Magnetic moments of Cr3ZnInO8 (P63mc)

The starting structure is that of ScMo3ZnO8 (P63mc), with Mo replaced by Cr, and Sc replaced by In.

VASP relaxed the atoms and the lattice in PBE+U, with PBE PAW potentials (O, Cr_pv, Zn, In_d), a 520 eV cutoff, Gaussian smearing of 0.05 eV, U = 3.7 eV on Cr d and 5×5×3 k-points along the computed cell's own vectors. r2SCAN was run once at that geometry, with no U, from the same starting spins. Its potential for Cr has the 3p shell in the core. The spins are collinear and spin–orbit coupling is left out, so no moment has an orbital part. An atom's moment is the part within a sphere round it, so the atoms' moments needn't add up to the cell's. In a test, such moments on V to Ni lay typically 0.2 to 0.4 μB from measured ordered moments. In a test, a search of spin orders like the one below ended with antiparallel spins for three in four known antiferromagnets, and with parallel ones for seven in eight ferromagnets.

Computing times, on virtual CPUs of a shared Intel Xeon server
Method | k-points | Work | Runs | Total CPU time
PBE+U (VASP) | 5×5×3 | 1 cell of 26 atoms, relaxed | 5 | 5.7 h
r2SCAN (VASP) | 5×5×3 | 1 cell of 26 atoms, fixed geometry | 1 | 47 min
A total includes any relaxation, mostly from another method's geometry, and further runs for band edges, spin states, other properties or references, whose cells and meshes can differ.

In a metal, r2SCAN tends to overstate moments. The PBE+U formation energy is against the pure elements, each relaxed by the same method but with no U on Cr. It includes the fitted corrections of Wang et al. (2021) that the Materials Project uses: −0.687 eV for each O and −1.999 eV for each Cr. In a test on known compounds, such values lay typically 0.05 eV per atom from measured enthalpies, and over 0.18 in one case of ten. It doesn't show whether the crystal is stable against other compounds.

The crystal is hexagonal, P63mc (No. 186), with a = 5.956 Å, c = 9.735 Å. These and the sites are of the conventional cell, and the computed one has 26 atoms.

Element | Site | Position | Spin moment in PBE+U (μB) | Spin moment in r2SCAN (μB)
O | 6c | 0.3188, 0.1594, 0.1507 | −0.21 | −0.15
O | 6c | 0.0318, 0.5159, 0.3659 | −0.07 | −0.05
O | 2a | 0, 0, 0.3510 | −0.05 | 0.00
O | 2b | 1/3, 2/3, 0.1390 | −0.02 | 0.01
Cr | 6c | 0.1631, 0.3263, 0.2476 | 2.61 | 2.48
Zn | 2b | 2/3, 1/3, 0.4322 | 0.00 | 0.01
In | 2b | 2/3, 1/3, 0.0288 | 0.02 | 0.03

Net spin moment of the 26-atom cell: PBE+U gives 14.00 μB, r2SCAN gives 14.00 μB
Formation energy: PBE+U gives −2.045 eV/atom
Volume: PBE+U gives 11.50 Å³ per atom

In PBE+U the state given has parallel spins, and no gap or one of under 0.1 eV. Its spins started with sizes of 4 μB on Cr. The crystal was first relaxed from a start with parallel spins, and two other patterns of signs were then tried at that geometry. The first state is the one given. The nearest other had antiparallel spins that cancel, and lay 5 meV per atom of Cr above it. So small a difference leaves the true order open. The relaxation kept the symmetry of the atoms and their starting spins. Any distortions of under 0.02 Å were then averaged out.